Relaxed structures: PtTe2

In PtTe2, every Pt atom was replaced by Ti, Sn or Hf. Each began in the structure of PtTe2, and the atoms and the lattice relaxed within its symmetry.

TiTe2 (P-3m1), relaxed in vdW-DF-cx (SIESTA):
{"group": "P-3m1", "cell": {"a": 3.756, "c": 6.586}, "sites": [["Te", "2d", "1/3", "2/3", 0.2631], ["Ti", "1a", 0, 0, 0]]}

SnTe2 (P-3m1), relaxed in PBE+D3(BJ) (VASP):
{"group": "P-3m1", "cell": {"a": 4.315, "c": 5.643}, "sites": [["Sn", "1a", 0, 0, 0], ["Te", "2d", "1/3", "2/3", 0.3083]]}

SnTe2 (P-3m1), relaxed in vdW-DF-cx (SIESTA):
{"group": "P-3m1", "cell": {"a": 4.378, "c": 5.696}, "sites": [["Sn", "1a", 0, 0, 0], ["Te", "2d", "1/3", "2/3", 0.3068]]}

SnTe2 (P-3m1), held on the lattice of PtTe2, relaxed in PBE+D3(BJ) (VASP):
{"group": "P-3m1", "cell": {"a": 4.05, "c": 5.086}, "sites": [["Sn", "1a", 0, 0, 0], ["Te", "2d", "1/3", "2/3", 0.3159]]}

SnTe2 (P-3m1), held on the lattice of PtTe2, relaxed in vdW-DF-cx (SIESTA):
{"group": "P-3m1", "cell": {"a": 4.07, "c": 5.264}, "sites": [["Sn", "1a", 0, 0, 0], ["Te", "2d", "1/3", "2/3", 0.3133]]}
